Crystal record: MgSiO3 (Pmma)

MgSiO3 was modelled from MgSiO3 (Cmcm) by relaxing it anew from a structure of space group Pmma.

r2SCAN+D3(BJ): meta-GGA DFT (VASP), gave the structure
HSE06+D3(BJ): hybrid DFT (VASP), at the r2SCAN+D3(BJ) geometry
rev-vdW-DF2: plane-wave DFT (VASP), relaxed for itself

Computing times, on virtual CPUs of a shared AMD EPYC server
Method | k-points | One run
r2SCAN+D3(BJ) (VASP) | 3×10×6 | 3.8 min on 1 CPU
rev-vdW-DF2 (VASP) | 3×10×6 | 93 s on 1 CPU
r2SCAN+rVV10 (VASP) | 3×10×6 | 5.7 min on 1 CPU
HSE06+D3(BJ) (VASP) | 2×6×4 | 8.7 min on 8 CPUs
HSE06+BSE (VASP) | 4×10×7 | 22 min on 16 CPUs
One run is the wall time to compute the 10-atom cell from scratch, at fixed geometry with those k-points, plus any analysis of its bands, orbitals and charges, which differs between methods. Semilocal runs correct the energies, forces and stresses of HSE06+D3(BJ) (VASP) for a coarse k-mesh, and a single run's time leaves them out. The time of a method with +BSE in its name includes its semilocal bands and screening, but not the run whose gap it borrows.

A machine-learned potential finds that this structure, once disturbed, distorts and gains at least 32 meV per atom. The HSE06+D3(BJ) k-mesh is coarse, which can put its gap about 0.05 eV off.

{"space_group": "Pmma (No. 51)", "abc_angstrom": [8.395, 2.854, 4.485], "angles": [90, 90, 90], "sites": [["O", "2e", 0.25, 0, 0.648], ["O", "4j", 0.0943, 0.5, 0.2361], ["Mg", "2a", 0, 0, 0], ["Si", "2f", 0.25, 0.5, 0.4402]]}

Property | Method and value
Band gap (eV) | r2SCAN+D3(BJ) gives 4.73, HSE06+D3(BJ) gives 5.80, rev-vdW-DF2 gives 3.81
Formation energy (eV/atom) | r2SCAN+D3(BJ) gives −3.042, rev-vdW-DF2 gives −2.921
Volume per atom (Å³) | r2SCAN+D3(BJ) gives 10.75, rev-vdW-DF2 gives 11.08
Harmonic-mean electron mass (m_e) | r2SCAN+D3(BJ) gives 0.430, HSE06+D3(BJ) gives 0.425, rev-vdW-DF2 gives 0.423

In r2SCAN+D3(BJ) the gap is indirect; the valence edge is mainly O p. Excitons were added by the Bethe-Salpeter equation (HSE06+BSE, in VASP), on PBEsol bands moved rigidly to the gap of HSE06+D3(BJ). In tests, such excitons' binding energies lay up to 35% above those of published calculations. The ions are held still. In a polar crystal their screening weakens the real binding, at times severalfold if it is well under 1 eV. The equation's k-mesh and limited bands can put its refractive index 5% off, or 10% near the absorption edge. HSE06's gap is often 1 to 3 eV too narrow in a wide-gap crystal, and about 1 eV in a thin film, which puts the excitons too low by as much, and an index up to 15% too high. In HSE06+BSE, the lowest direct exciton's binding energy is 0.81 eV, the lowest bright exciton's energy is 5.81 eV and the mean refractive index at 589 nm is 1.71. The binding energy counts from the smallest direct gap, and that exciton is bright.

A sample of this composition has been made, with a cell that fits R-3 (Reynard et al., 1996).

At 0 K, rev-vdW-DF2 finds it unstable, with imaginary vibration at the zone centre (down to 112i cm⁻¹). In r2SCAN+D3(BJ) another structure, of space group R-3, lies 27 meV/atom lower.